Relaxed structures: Ba3W2O9

In Ba3W2O9, one W atom in 4 was replaced by Ga or Se. All runs used one cell of 28 atoms, in which the atoms and the lattice relaxed.

Ga substituting for W in Ba3W2O9 (R-3c), 1 in 4, spin-polarized, relaxed in HSE06:
{"group": "R3", "cell": {"a": 10.29, "c": 13.806}, "sites": [["Ba", "9b", 0.0017, 0.3298, 0.5853], ["Ba", "9b", 0.0104, 0.6762, 0.7571], ["Ga", "3a", 0, 0, 0.1411], ["O", "9b", 0.008, 0.1457, 0.7547], ["O", "9b", 0.0344, 0.172, 0.3992], ["O", "9b", 0.1608, 0.1557, 0.9169], ["O", "9b", 0.1624, 0.4929, 0.759], ["O", "9b", 0.1637, 0.1235, 0.2377], ["O", "9b", 0.1649, 0.1516, 0.5925], ["W", "3a", 0, 0, 0.3424], ["W", "3a", 0, 0, 0.6487], ["W", "3a", 0, 0, 0.8605]]}

Ga substituting for W in Ba3W2O9 (R-3c), 1 in 4, spin-polarized, relaxed in PBEsol:
{"group": "R3", "cell": {"a": 10.207, "c": 13.556}, "sites": [["Ba", "9b", 0.0015, 0.3399, 0.2529], ["Ba", "9b", 0.013, 0.6755, 0.7559], ["Ga", "3a", 0, 0, 0.1327], ["O", "9b", 0.0061, 0.1468, 0.7535], ["O", "9b", 0.038, 0.1762, 0.4015], ["O", "9b", 0.1592, 0.4877, 0.7616], ["O", "9b", 0.1614, 0.1597, 0.9188], ["O", "9b", 0.1642, 0.129, 0.2399], ["O", "9b", 0.1676, 0.1541, 0.5886], ["W", "3a", 0, 0, 0.3437], ["W", "3a", 0, 0, 0.6457], ["W", "3a", 0, 0, 0.8604]]}

Ga substituting for W in Ba3W2O9 (R-3c), 1 in 4, spin-polarized, relaxed in r2SCAN:
{"group": "R3", "cell": {"a": 10.271, "c": 13.693}, "sites": [["Ba", "9b", 0.0027, 0.339, 0.2509], ["Ba", "9b", 0.0088, 0.6726, 0.7552], ["Ga", "3a", 0, 0, 0.1394], ["O", "9b", 0.0011, 0.8412, 0.9179], ["O", "9b", 0.0022, 0.144, 0.7539], ["O", "9b", 0.0276, 0.1707, 0.4022], ["O", "9b", 0.1617, 0.1302, 0.2398], ["O", "9b", 0.1641, 0.1549, 0.5901], ["O", "9b", 0.1649, 0.4899, 0.7593], ["W", "3a", 0, 0, 0.3447], ["W", "3a", 0, 0, 0.647], ["W", "3a", 0, 0, 0.8607]]}

Ga substituting for W in Ba3W2O9 (R-3c), 1 in 4, spin-polarized, relaxed in r2SCAN+rVV10:
{"group": "R3", "cell": {"a": 10.206, "c": 13.571}, "sites": [["Ba", "9b", 0.0022, 0.3301, 0.5835], ["Ba", "9b", 0.0064, 0.67, 0.7544], ["Ga", "3a", 0, 0, 0.1394], ["O", "9b", 0.0043, 0.8419, 0.9189], ["O", "9b", 0.0216, 0.1694, 0.4043], ["O", "9b", 0.1445, 0.0011, 0.7539], ["O", "9b", 0.1608, 0.134, 0.2405], ["O", "9b", 0.1639, 0.1572, 0.589], ["O", "9b", 0.1658, 0.4885, 0.7578], ["W", "3a", 0, 0, 0.3459], ["W", "3a", 0, 0, 0.6464], ["W", "3a", 0, 0, 0.8614]]}

Se substituting for W in Ba3W2O9 (R-3c), 1 in 4, relaxed in HSE06:
{"group": "R3", "cell": {"a": 10.082, "c": 14.221}, "sites": [["Ba", "9b", 0.0025, 0.3395, 0.91], ["Ba", "9b", 0.0166, 0.6761, 0.7484], ["O", "9b", 0.0011, 0.1506, 0.0992], ["O", "9b", 0.0021, 0.8392, 0.9076], ["O", "9b", 0.0031, 0.1469, 0.7505], ["O", "9b", 0.1399, 0.139, 0.247], ["O", "9b", 0.1624, 0.1592, 0.5923], ["O", "9b", 0.1632, 0.0017, 0.4069], ["Se", "3a", 0, 0, 0.1567], ["W", "3a", 0, 0, 0.3558], ["W", "3a", 0, 0, 0.6479], ["W", "3a", 0, 0, 0.8541]]}

Se substituting for W in Ba3W2O9 (R-3c), 1 in 4, relaxed in PBEsol:
{"group": "R3", "cell": {"a": 9.997, "c": 13.971}, "sites": [["Ba", "9b", 0.0018, 0.3305, 0.2459], ["Ba", "9b", 0.0127, 0.6743, 0.7499], ["O", "9b", 0.0007, 0.1541, 0.0954], ["O", "9b", 0.0025, 0.837, 0.9098], ["O", "9b", 0.0026, 0.1489, 0.7498], ["O", "9b", 0.143, 0.1423, 0.2474], ["O", "9b", 0.1651, 0.1618, 0.5889], ["O", "9b", 0.1652, 0.0005, 0.4095], ["Se", "3a", 0, 0, 0.1531], ["W", "3a", 0, 0, 0.3569], ["W", "3a", 0, 0, 0.6455], ["W", "3a", 0, 0, 0.8549]]}

Se substituting for W in Ba3W2O9 (R-3c), 1 in 4, relaxed in r2SCAN:
{"group": "R3", "cell": {"a": 10.086, "c": 14.081}, "sites": [["Ba", "9b", 0.0019, 0.3312, 0.2458], ["Ba", "9b", 0.0131, 0.6735, 0.7496], ["O", "9b", 0.0007, 0.1517, 0.0965], ["O", "9b", 0.0022, 0.8386, 0.9089], ["O", "9b", 0.0023, 0.1474, 0.7498], ["O", "9b", 0.1415, 0.1408, 0.2473], ["O", "9b", 0.163, 0.1603, 0.5897], ["O", "9b", 0.1635, 0.0009, 0.4087], ["Se", "3a", 0, 0, 0.1539], ["W", "3a", 0, 0, 0.3565], ["W", "3a", 0, 0, 0.6459], ["W", "3a", 0, 0, 0.8546]]}

Se substituting for W in Ba3W2O9 (R-3c), 1 in 4, relaxed in r2SCAN+rVV10:
{"group": "R3", "cell": {"a": 10.034, "c": 13.928}, "sites": [["Ba", "9b", 0.0011, 0.3315, 0.2468], ["Ba", "9b", 0.0117, 0.6724, 0.7499], ["O", "9b", 0.0004, 0.1525, 0.095], ["O", "9b", 0.0018, 0.1479, 0.7496], ["O", "9b", 0.0023, 0.8379, 0.91], ["O", "9b", 0.1422, 0.1417, 0.2472], ["O", "9b", 0.1638, 0.1612, 0.5882], ["O", "9b", 0.1641, 0.0004, 0.4099], ["Se", "3a", 0, 0, 0.1526], ["W", "3a", 0, 0, 0.3572], ["W", "3a", 0, 0, 0.6448], ["W", "3a", 0, 0, 0.8553]]}
